Relaxed structures: VCo2NiSi2

In VCo2NiSi2, every V atom was replaced by Ti or Nb. Each began in the structure of VCo2NiSi2, and the atoms and the lattice relaxed within its symmetry.

VCo2NiSi2 (Pmn21), relaxed in PBE (VASP):
{"group": "Pmn2_1", "cell": {"a": 3.631, "b": 5.661, "c": 6.822}, "sites": [["Co", "2a", 0, 0.4114, 0.9565], ["Co", "2a", 0, 0.8955, 0.5584], ["Ni", "2a", 0, 0.7959, 0.1689], ["Si", "2a", 0, 0.032, 0.8697], ["Si", "2a", 0, 0.4911, 0.633], ["V", "2a", 0, 0.2704, 0.3135]]}

NbCo2NiSi2 (Pmn21), held on the lattice of VCo2NiSi2, relaxed in PBE (VASP):
{"group": "Pmn2_1", "cell": {"a": 3.631, "b": 5.661, "c": 6.822}, "sites": [["Co", "2a", 0, 0.428, 0.972], ["Co", "2a", 0, 0.8824, 0.5518], ["Nb", "2a", 0, 0.2629, 0.3215], ["Ni", "2a", 0, 0.8157, 0.151], ["Si", "2a", 0, 0.0647, 0.8551], ["Si", "2a", 0, 0.4776, 0.6486]]}
